Relaxed structures: Hf4SeS

In Hf4SeS, one S atom in 4 was replaced by N, P or Cl. All runs used one cell of 24 atoms, in which the atoms and the lattice relaxed.

Hf4SeS (P-6m2), relaxed in HSE06:
{"group": "P-6m2", "cell": {"a": 3.407, "c": 12.003}, "sites": [["Hf", "2g", 0, 0, 0.3533], ["Hf", "2i", "2/3", "1/3", 0.1587], ["S", "1d", "1/3", "2/3", 0.5], ["Se", "1c", "1/3", "2/3", 0]]}

Hf4SeS (P-6m2), relaxed in HSE12s:
{"group": "P-6m2", "cell": {"a": 3.41, "c": 11.998}, "sites": [["Hf", "2g", 0, 0, 0.3537], ["Hf", "2i", "2/3", "1/3", 0.1583], ["S", "1d", "1/3", "2/3", 0.5], ["Se", "1c", "1/3", "2/3", 0]]}

N substituting for S in Hf4SeS (P-6m2), 1 in 4, relaxed in r2SCAN:
{"group": "P-6m2", "cell": {"a": 6.787, "c": 11.823}, "sites": [["Hf", "2h", "1/3", "2/3", 0.3523], ["Hf", "2i", "2/3", "1/3", 0.1668], ["Hf", "6n", 0.1665, 0.3331, 0.1602], ["Hf", "6n", 0.3128, 0.1564, 0.3625], ["N", "1b", 0, 0, 0.5], ["S", "3k", 0.0038, 0.5019, 0.5], ["Se", "1a", 0, 0, 0], ["Se", "3j", 0.5019, 0.0038, 0]]}

N substituting for S in Hf4SeS (P-6m2), 1 in 4, relaxed in PBEsol:
{"group": "P-6m2", "cell": {"a": 6.711, "c": 11.772}, "sites": [["Hf", "2h", "1/3", "2/3", 0.353], ["Hf", "2i", "2/3", "1/3", 0.167], ["Hf", "6n", 0.1665, 0.3329, 0.1599], ["Hf", "6n", 0.3123, 0.1562, 0.3637], ["N", "1b", 0, 0, 0.5], ["S", "3k", 0.004, 0.502, 0.5], ["Se", "1a", 0, 0, 0], ["Se", "3j", 0.5022, 0.0044, 0]]}

N substituting for S in Hf4SeS (P-6m2), 1 in 4, relaxed in HSE06:
{"group": "P-6m2", "cell": {"a": 6.786, "c": 11.829}, "sites": [["Hf", "2h", "1/3", "2/3", 0.3524], ["Hf", "2i", "2/3", "1/3", 0.1664], ["Hf", "6n", 0.1667, 0.3333, 0.1597], ["Hf", "6n", 0.3131, 0.1566, 0.3624], ["N", "1b", 0, 0, 0.5], ["S", "3k", 0.0041, 0.5021, 0.5], ["Se", "1a", 0, 0, 0], ["Se", "3j", 0.502, 0.0041, 0]]}

N substituting for S in Hf4SeS (P-6m2), 1 in 4, relaxed in HSE12s:
{"group": "P-6m2", "cell": {"a": 6.789, "c": 11.833}, "sites": [["Hf", "2h", "1/3", "2/3", 0.3527], ["Hf", "2i", "2/3", "1/3", 0.166], ["Hf", "6n", 0.1666, 0.3332, 0.1593], ["Hf", "6n", 0.3129, 0.1564, 0.3629], ["N", "1b", 0, 0, 0.5], ["S", "3k", 0.0041, 0.5021, 0.5], ["Se", "1a", 0, 0, 0], ["Se", "3j", 0.502, 0.004, 0]]}

P substituting for S in Hf4SeS (P-6m2), 1 in 4, relaxed in r2SCAN:
{"group": "P-6m2", "cell": {"a": 6.844, "c": 11.961}, "sites": [["Hf", "2h", "1/3", "2/3", 0.3525], ["Hf", "2i", "2/3", "1/3", 0.16], ["Hf", "6n", 0.1667, 0.3334, 0.1591], ["Hf", "6n", 0.3318, 0.1659, 0.3539], ["P", "1b", 0, 0, 0.5], ["S", "3k", 0.0001, 0.5001, 0.5], ["Se", "1a", 0, 0, 0], ["Se", "3j", 0.5003, 0.0006, 0]]}

P substituting for S in Hf4SeS (P-6m2), 1 in 4, relaxed in PBEsol:
{"group": "P-6m2", "cell": {"a": 6.762, "c": 11.913}, "sites": [["Hf", "2h", "1/3", "2/3", 0.3538], ["Hf", "2i", "2/3", "1/3", 0.1596], ["Hf", "6n", 0.1668, 0.3335, 0.1589], ["Hf", "6n", 0.3324, 0.1662, 0.3545], ["P", "1b", 0, 0, 0.5], ["S", "3k", 0.5001, 0.0002, 0.5], ["Se", "1a", 0, 0, 0], ["Se", "3j", 0.5003, 0.0005, 0]]}

P substituting for S in Hf4SeS (P-6m2), 1 in 4, relaxed in HSE06:
{"group": "P-6m2", "cell": {"a": 6.841, "c": 11.973}, "sites": [["Hf", "2h", "1/3", "2/3", 0.3527], ["Hf", "2i", "2/3", "1/3", 0.1594], ["Hf", "6n", 0.1667, 0.3334, 0.1586], ["Hf", "6n", 0.3319, 0.1659, 0.354], ["P", "1b", 0, 0, 0.5], ["S", "3k", 0.0002, 0.5001, 0.5], ["Se", "1a", 0, 0, 0], ["Se", "3j", 0.5003, 0.0006, 0]]}

P substituting for S in Hf4SeS (P-6m2), 1 in 4, relaxed in HSE12s:
{"group": "P-6m2", "cell": {"a": 6.845, "c": 11.975}, "sites": [["Hf", "2h", "1/3", "2/3", 0.353], ["Hf", "2i", "2/3", "1/3", 0.159], ["Hf", "6n", 0.1667, 0.3334, 0.1581], ["Hf", "6n", 0.3319, 0.1659, 0.3544], ["P", "1b", 0, 0, 0.5], ["S", "3k", 0.0002, 0.5001, 0.5], ["Se", "1a", 0, 0, 0], ["Se", "3j", 0.5003, 0.0006, 0]]}

Cl substituting for S in Hf4SeS (P-6m2), 1 in 4, relaxed in r2SCAN:
{"group": "P-6m2", "cell": {"a": 6.793, "c": 12.089}, "sites": [["Cl", "1b", 0, 0, 0.5], ["Hf", "2h", "1/3", "2/3", 0.3532], ["Hf", "2i", "2/3", "1/3", 0.1566], ["Hf", "6n", 0.1668, 0.3337, 0.1591], ["Hf", "6n", 0.3398, 0.1699, 0.349], ["S", "3k", 0.5009, 0.0018, 0.5], ["Se", "1a", 0, 0, 0], ["Se", "3j", 0.0016, 0.5008, 0]]}

Cl substituting for S in Hf4SeS (P-6m2), 1 in 4, relaxed in PBEsol:
{"group": "P-6m2", "cell": {"a": 6.713, "c": 12.022}, "sites": [["Cl", "1b", 0, 0, 0.5], ["Hf", "2h", "1/3", "2/3", 0.3542], ["Hf", "2i", "2/3", "1/3", 0.1566], ["Hf", "6n", 0.1668, 0.3336, 0.159], ["Hf", "6n", 0.3392, 0.1696, 0.3504], ["S", "3k", 0.5009, 0.0017, 0.5], ["Se", "1a", 0, 0, 0], ["Se", "3j", 0.0017, 0.5009, 0]]}

Cl substituting for S in Hf4SeS (P-6m2), 1 in 4, relaxed in HSE06:
{"group": "P-6m2", "cell": {"a": 6.789, "c": 12.102}, "sites": [["Cl", "1b", 0, 0, 0.5], ["Hf", "2h", "1/3", "2/3", 0.354], ["Hf", "2i", "2/3", "1/3", 0.1559], ["Hf", "6n", 0.1669, 0.3338, 0.1586], ["Hf", "6n", 0.3399, 0.17, 0.3495], ["S", "3k", 0.5011, 0.0023, 0.5], ["Se", "1a", 0, 0, 0], ["Se", "3j", 0.0019, 0.5009, 0]]}

Cl substituting for S in Hf4SeS (P-6m2), 1 in 4, relaxed in HSE12s:
{"group": "P-6m2", "cell": {"a": 6.798, "c": 12.086}, "sites": [["Cl", "1b", 0, 0, 0.5], ["Hf", "2h", "1/3", "2/3", 0.3547], ["Hf", "2i", "2/3", "1/3", 0.1553], ["Hf", "6n", 0.1669, 0.3338, 0.1581], ["Hf", "6n", 0.3401, 0.17, 0.3502], ["S", "3k", 0.5012, 0.0023, 0.5], ["Se", "1a", 0, 0, 0], ["Se", "3j", 0.002, 0.501, 0]]}
